Relaxed structures: Fe3RhPd2

Films of Fe3RhPd2 with (100) faces were cut to different thicknesses. Each has the bulk's composition, and bare surfaces. Indices refer to the conventional cell of the ordered crystal (Cmmm). On the tetragonal axes of the simpler crystal in which Rh and Pd aren't told apart, (100) is of the type {110}. The in-plane lattice was held at the bulk's, and all atoms relaxed.

The (100) surface of Fe3RhPd2 (Cmmm), 3.8 Å film, spin-polarized, relaxed in PBEsol (GPAW):
12
Lattice="11.4053 0 0 0 3.6552 0 0 0 14.885" pbc="T T F"
Pd 3.703 1.828 6.368
Pd 7.703 1.828 6.368
Fe 5.703 0 6.487
Fe 1.834 0 6.704
Fe 9.571 0 6.704
Rh 0 1.828 6.707
Fe 3.869 0 8.181
Fe 7.537 0 8.181
Rh 5.703 1.828 8.178
Fe 0 0 8.398
Pd 2 1.828 8.517
Pd 9.405 1.828 8.517

The (100) surface of Fe3RhPd2 (Cmmm), 5.7 Å film, spin-polarized, relaxed in PBEsol (GPAW):
18
Lattice="11.4053 0 0 0 3.6552 0 0 0 16.77" pbc="T T F"
Rh 0 1.828 6.462
Pd 3.773 1.828 6.464
Pd 7.632 1.828 6.464
Fe 1.823 0 6.581
Fe 9.582 0 6.581
Fe 5.703 0 6.666
Fe 0 0 8.385
Fe 3.797 0 8.385
Fe 7.609 0 8.385
Pd 1.889 1.828 8.385
Rh 5.703 1.828 8.385
Pd 9.516 1.828 8.385
Fe 5.703 0 10.104
Fe 1.823 0 10.189
Fe 9.582 0 10.189
Rh 0 1.828 10.308
Pd 3.773 1.828 10.306
Pd 7.632 1.828 10.306

The (100) surface of Fe3RhPd2 (Cmmm), 7.5 Å film, spin-polarized, relaxed in PBEsol (GPAW):
24
Lattice="11.4053 0 0 0 3.6552 0 0 0 18.655" pbc="T T F"
Pd 3.738 1.828 6.439
Pd 7.667 1.828 6.439
Rh 0 1.828 6.491
Fe 1.803 0 6.605
Fe 5.703 0 6.632
Fe 9.603 0 6.605
Fe 3.805 0 8.341
Fe 7.6 0 8.341
Rh 5.703 1.828 8.32
Fe 0 0 8.402
Pd 1.887 1.828 8.405
Pd 9.519 1.828 8.405
Fe 1.898 0 10.314
Fe 5.703 0 10.253
Fe 9.508 0 10.314
Rh 0 1.828 10.335
Pd 3.816 1.828 10.25
Pd 7.589 1.828 10.25
Fe 0 0 12.023
Fe 3.9 0 12.05
Fe 7.505 0 12.05
Pd 1.964 1.828 12.216
Rh 5.703 1.828 12.164
Pd 9.441 1.828 12.216
